Relaxed structures: Sc8Si5C

In Sc8Si5C, every Sc atom was replaced by Ti, Y or Lu. Each began in the structure of Sc8Si5C, and the atoms and the lattice relaxed within its symmetry.

Sc8Si5C (I-4), relaxed in r2SCAN+D3(BJ):
{"group": "I-4", "cell": {"a": 7.908, "c": 8.189}, "sites": [["C", "2b", 0, 0, 0.5], ["Sc", "8g", 0.062, 0.7129, 0.5492], ["Sc", "8g", 0.0717, 0.8208, 0.193], ["Si", "2c", 0, 0.5, 0.25], ["Si", "8g", 0.1191, 0.7478, 0.8742]]}

Sc8Si5C (I-4), relaxed in HSE12:
{"group": "I-4", "cell": {"a": 7.935, "c": 8.256}, "sites": [["C", "2b", 0, 0, 0.5], ["Sc", "8g", 0.0602, 0.7141, 0.5488], ["Sc", "8g", 0.0721, 0.8195, 0.1899], ["Si", "2c", 0, 0.5, 0.25], ["Si", "8g", 0.1196, 0.7479, 0.8728]]}

Ti8Si5C (I-4), relaxed in PBEsol:
{"group": "I-4", "cell": {"a": 7.306, "c": 7.546}, "sites": [["C", "2b", 0, 0, 0.5], ["Si", "2c", 0, 0.5, 0.25], ["Si", "8g", 0.1126, 0.7408, 0.876], ["Ti", "8g", 0.0703, 0.8229, 0.1996], ["Ti", "8g", 0.0705, 0.7164, 0.5424]]}

Ti8Si5C (I-4), relaxed in r2SCAN+D3(BJ):
{"group": "I-4", "cell": {"a": 7.306, "c": 7.579}, "sites": [["C", "2b", 0, 0, 0.5], ["Si", "2c", 0, 0.5, 0.25], ["Si", "8g", 0.113, 0.7406, 0.8743], ["Ti", "8g", 0.07, 0.7164, 0.5413], ["Ti", "8g", 0.0709, 0.8219, 0.1968]]}

Ti8Si5C (I-4), relaxed in HSE06:
{"group": "I-4", "cell": {"a": 7.308, "c": 7.616}, "sites": [["C", "2b", 0, 0, 0.5], ["Si", "2c", 0, 0.5, 0.25], ["Si", "8g", 0.1124, 0.7394, 0.8737], ["Ti", "8g", 0.0703, 0.7181, 0.5398], ["Ti", "8g", 0.0709, 0.822, 0.1958]]}

Y8Si5C (I-4), relaxed in PBEsol:
{"group": "I-4", "cell": {"a": 8.469, "c": 8.729}, "sites": [["C", "2b", 0, 0, 0.5], ["Si", "2c", 0, 0.5, 0.25], ["Si", "8g", 0.1212, 0.7495, 0.8729], ["Y", "8g", 0.0597, 0.7111, 0.5518], ["Y", "8g", 0.071, 0.8179, 0.1882]]}

Y8Si5C (I-4), relaxed in r2SCAN+D3(BJ):
{"group": "I-4", "cell": {"a": 8.538, "c": 8.803}, "sites": [["C", "2b", 0, 0, 0.5], ["Si", "2c", 0, 0.5, 0.25], ["Si", "8g", 0.1226, 0.7503, 0.8721], ["Y", "8g", 0.058, 0.7116, 0.5526], ["Y", "8g", 0.0708, 0.8164, 0.186]]}

Y8Si5C (I-4), relaxed in HSE06:
{"group": "I-4", "cell": {"a": 8.565, "c": 8.856}, "sites": [["C", "2b", 0, 0, 0.5], ["Si", "2c", 0, 0.5, 0.25], ["Si", "8g", 0.1228, 0.7504, 0.8713], ["Y", "8g", 0.0565, 0.7131, 0.5527], ["Y", "8g", 0.0708, 0.8153, 0.1839]]}

Lu8Si5C (I-4), relaxed in PBEsol:
{"group": "I-4", "cell": {"a": 8.205, "c": 8.491}, "sites": [["C", "2b", 0, 0, 0.5], ["Lu", "8g", 0.0607, 0.7123, 0.5501], ["Lu", "8g", 0.0721, 0.8188, 0.189], ["Si", "2c", 0, 0.5, 0.25], ["Si", "8g", 0.1201, 0.7486, 0.8724]]}

Lu8Si5C (I-4), relaxed in r2SCAN+D3(BJ):
{"group": "I-4", "cell": {"a": 8.25, "c": 8.537}, "sites": [["C", "2b", 0, 0, 0.5], ["Lu", "8g", 0.0593, 0.7122, 0.5505], ["Lu", "8g", 0.0721, 0.8178, 0.1872], ["Si", "2c", 0, 0.5, 0.25], ["Si", "8g", 0.1214, 0.7493, 0.8717]]}

Lu8Si5C (I-4), relaxed in HSE12:
{"group": "I-4", "cell": {"a": 8.351, "c": 8.663}, "sites": [["C", "2b", 0, 0, 0.5], ["Lu", "8g", 0.0569, 0.7138, 0.5507], ["Lu", "8g", 0.072, 0.8161, 0.1839], ["Si", "2c", 0, 0.5, 0.25], ["Si", "8g", 0.1223, 0.7497, 0.8705]]}

Lu8Si5C (I-4), relaxed in HSE06:
{"group": "I-4", "cell": {"a": 8.347, "c": 8.659}, "sites": [["C", "2b", 0, 0, 0.5], ["Lu", "8g", 0.0571, 0.7138, 0.5507], ["Lu", "8g", 0.0721, 0.8163, 0.1842], ["Si", "2c", 0, 0.5, 0.25], ["Si", "8g", 0.1221, 0.7496, 0.8706]]}

Lu8Si5C (I-4), held on the lattice of Sc8Si5C, relaxed in r2SCAN:
{"group": "I-4", "cell": {"a": 7.954, "c": 8.253}, "sites": [["C", "2b", 0, 0, 0.5], ["Lu", "8g", 0.065, 0.7074, 0.5502], ["Lu", "8g", 0.0713, 0.8212, 0.1946], ["Si", "2c", 0, 0.5, 0.25], ["Si", "8g", 0.1181, 0.7474, 0.8751]]}

Lu8Si5C (I-4), held on the lattice of Sc8Si5C, relaxed in PBEsol:
{"group": "I-4", "cell": {"a": 7.868, "c": 8.141}, "sites": [["C", "2b", 0, 0, 0.5], ["Lu", "8g", 0.0673, 0.707, 0.5501], ["Lu", "8g", 0.0707, 0.8227, 0.1978], ["Si", "2c", 0, 0.5, 0.25], ["Si", "8g", 0.1166, 0.7463, 0.8767]]}

Lu8Si5C (I-4), held on the lattice of Sc8Si5C, relaxed in r2SCAN+D3(BJ):
{"group": "I-4", "cell": {"a": 7.908, "c": 8.189}, "sites": [["C", "2b", 0, 0, 0.5], ["Lu", "8g", 0.0659, 0.7066, 0.5502], ["Lu", "8g", 0.071, 0.8218, 0.1959], ["Si", "2c", 0, 0.5, 0.25], ["Si", "8g", 0.1177, 0.7471, 0.8757]]}

Lu8Si5C (I-4), held on the lattice of Sc8Si5C, relaxed in HSE06:
{"group": "I-4", "cell": {"a": 7.94, "c": 8.258}, "sites": [["C", "2b", 0, 0, 0.5], ["Lu", "8g", 0.0647, 0.7071, 0.5503], ["Lu", "8g", 0.0711, 0.8209, 0.1942], ["Si", "2c", 0, 0.5, 0.25], ["Si", "8g", 0.1176, 0.7472, 0.875]]}
